Magnetic moments of Eu2Ru5Ga9 (I4/mmm)

The starting structure is that of Sm2Ru5Ga9 (I4/mmm), with Sm replaced by Eu.

Method
VASP relaxed the atoms and the lattice in PBE+U, with PBE PAW potentials (Ga_d, Ru_pv, Eu), a 520 eV cutoff, Gaussian smearing of 0.1 eV, U = 6 eV on Eu f and 5×5×5 k-points along the computed cell's own vectors. The spins are collinear and spin–orbit coupling is left out, so no moment has an orbital part. An atom's moment is the part within a sphere round it, so the atoms' moments needn't add up to the cell's. In a test, a search of spin orders like the one below ended with antiparallel spins for three in four known antiferromagnets, and with parallel ones for seven in eight ferromagnets.

Computing times, on virtual CPUs of a shared server
Method | k-points | Work | Runs | Total CPU time
PBE+U (VASP) | 5×5×5 | 1 cell of 16 atoms, relaxed | 5 | 22 h
A total includes any relaxation, mostly from another method's geometry, and further runs for band edges, spin states, other properties or references, whose cells and meshes can differ.

The PBE+U formation energy is against the pure elements, each relaxed by the same method, and has no fitted corrections. In a test on known compounds, such values lay typically 0.05 eV per atom from measured enthalpies, and over 0.18 in one case of ten. It doesn't show whether the crystal is stable against other compounds.

Structure
The crystal is tetragonal (I4/mmm). Its 16-atom cell in POSCAR format:
Eu2Ru5Ga9
1.0
0 -6.2456 0
-6.2456 0 0
3.1228 -3.1228 -6.8492
Ga Ru Eu
9 5 2
Direct
0.6394 0.3606 0.3018
0.3606 0.0588 0.6982
0.0588 0.9412 0.3018
0.6394 0.9412 0.3018
0.3606 0.6394 0.6982
0.9412 0.0588 0.6982
0.9412 0.6394 0.6982
0.5 0.5 0
0.0588 0.3606 0.3018
0.3194 0.6806 0.3612
0.6806 0.3194 0.6388
0.75 0.75 0.5
0.25 0.25 0.5
0 0 0
0 0.5 0
0.5 0 0

Spin moments in μB, in the same order of atoms:
PBE+U: 0.00 0.00 0.00 0.00 0.00 0.00 0.00 0.00 0.00 0.00 0.00 0.00 0.00 0.00 6.68 −6.68

Results
Net spin moment of the 16-atom cell: PBE+U gives 0.00 μB
Formation energy: PBE+U gives −0.370 eV/atom
Volume: PBE+U gives 16.70 Å³ per atom

In PBE+U the state given has antiparallel spins that cancel, and no gap or one of under 0.1 eV. Its spins started with sizes of 7 μB on Eu. The crystal was first relaxed from a start with parallel spins, and one other pattern of signs was then tried at that geometry. That lay 2 meV per atom of Eu below the first state, so it was relaxed in its turn and is the one given. The first had parallel spins, with a net moment of 14.24 μB for this cell. So small a difference leaves the true order open. The relaxation kept the symmetry of the atoms and their starting spins. Any distortions of under 0.02 Å were then averaged out.